Computed properties of NbNiCuIn (F-43m)

NbNiCuIn was built from HfNiCuIn (F-43m) by replacing Hf by Nb.

r2SCAN: meta-GGA DFT (our DFT code), gave the structure
HSE06: hybrid DFT (our DFT code), relaxed for itself
PBEsol: plane-wave DFT (our DFT code), relaxed for itself

Computing times, on virtual CPUs of a shared AMD EPYC server
Method | k-points | One run
r2SCAN (our DFT code) | 10×10×10 | 31 s on 1 CPU
r2SCAN (VASP) | 10×10×10 | not given
PBEsol (our DFT code) | 10×10×10 | 25 s on 1 CPU
SCAN+rVV10 (VASP) | 10×10×10 | not given
rSCAN (GPAW) | 10×10×10 | not given
HSEsol (our DFT code) | 8×8×8 | 44 s on 4 CPUs
HSE06 (our DFT code) | 8×8×8 | 42 s on 4 CPUs
RPA@r2SCAN (VASP) | n/a | not given
One run is the wall time to compute the 4-atom cell from scratch, at fixed geometry with those k-points, plus any analysis of its bands, orbitals and charges, which differs between methods. The RPA's time for a cell covers about twenty starts of its program, on the primitive cell and several k-meshes, which count as one run.

The properties listed below are for a state with no moment on Ni. HSE06 tends to make a metal's bands too wide and its moments too large, so a GGA is often nearer to measurement. The density of states is a broadened average over interpolated bands, and can be 20% or more from the value at the Fermi level itself.

Property | r2SCAN | HSE06 | PBEsol
Formation energy (eV/atom) | −0.084 | −0.095 | −0.078
Volume per atom (Å³) | 14.86 | 14.86 | 14.62
Bulk modulus (GPa) | n/a | 165 | 172
Density of states at E_F (states/eV per atom) | 0.52 | 0.42 | 0.57
Shear modulus (GPa) | n/a | 60 | 54
Debye temperature from elasticity (K) | n/a | 348 | 328

It has no band gap in r2SCAN, and the states at the Fermi level are mainly Nb d and Ni d. It has none in HSEsol or HSE06 either. Local-orbital BLYP in the program SIESTA disagrees on the formation energy, giving 0.062 eV/atom.

At 0 K, r2SCAN finds no imaginary vibration at the zone centre. The RPA's numerical error is about 5 meV per atom in a crystal with a clear gap and 15 in one without, or at times three times that, so it doesn't resolve smaller differences. Its formation energies count from magnetic elements whose own energies can be 0.1 to 0.2 eV per atom off. In RPA@r2SCAN (VASP), at the r2SCAN geometry, this crystal's formation energy from the elements is −0.111 eV/atom.

The crystal is cubic (F-43m). Its primitive cell in extended XYZ format, in Å:
4
Lattice="-2.1902 -2.1902 3.0975 0 -4.3805 0 2.1902 -2.1902 3.0975" pbc="T T T"
Ni 0 -6.571 4.646
Cu 0 -2.19 1.549
In 0 -4.38 3.097
Nb 0 0 0